Relaxed structures: GaB3N2P2

Hydrostatic pressure was applied to GaB3N2P2. The atoms and the lattice relaxed at each pressure.

GaB3N2P2 (Pmm2), at 2 GPa, relaxed in rVV10:
{"group": "Pmm2", "cell": {"a": 3.069, "b": 6.465, "c": 5.36}, "sites": [["B", "1b", 0, 0.5, 0.3861], ["B", "1c", 0.5, 0, 0.4437], ["B", "1d", 0.5, 0.5, 0.9742], ["Ga", "1a", 0, 0, 0.8728], ["N", "1c", 0.5, 0, 0.7006], ["N", "1d", 0.5, 0.5, 0.2533], ["P", "1a", 0, 0, 0.2689], ["P", "1b", 0, 0.5, 0.7671]]}

GaB3N2P2 (Pmm2), at 4 GPa, relaxed in rVV10:
{"group": "Pmm2", "cell": {"a": 3.065, "b": 6.234, "c": 5.347}, "sites": [["B", "1b", 0, 0.5, 0.3813], ["B", "1c", 0.5, 0, 0.448], ["B", "1d", 0.5, 0.5, 0.9705], ["Ga", "1a", 0, 0, 0.8767], ["N", "1c", 0.5, 0, 0.7046], ["N", "1d", 0.5, 0.5, 0.2488], ["P", "1a", 0, 0, 0.2734], ["P", "1b", 0, 0.5, 0.7634]]}

GaB3N2P2 (Pmm2), at 8 GPa, relaxed in rVV10:
{"group": "Pmm2", "cell": {"a": 3.059, "b": 5.912, "c": 5.322}, "sites": [["B", "1b", 0, 0.5, 0.3743], ["B", "1c", 0.5, 0, 0.4545], ["B", "1d", 0.5, 0.5, 0.9646], ["Ga", "1a", 0, 0, 0.8829], ["N", "1c", 0.5, 0, 0.7107], ["N", "1d", 0.5, 0.5, 0.2417], ["P", "1a", 0, 0, 0.2804], ["P", "1b", 0, 0.5, 0.7575]]}
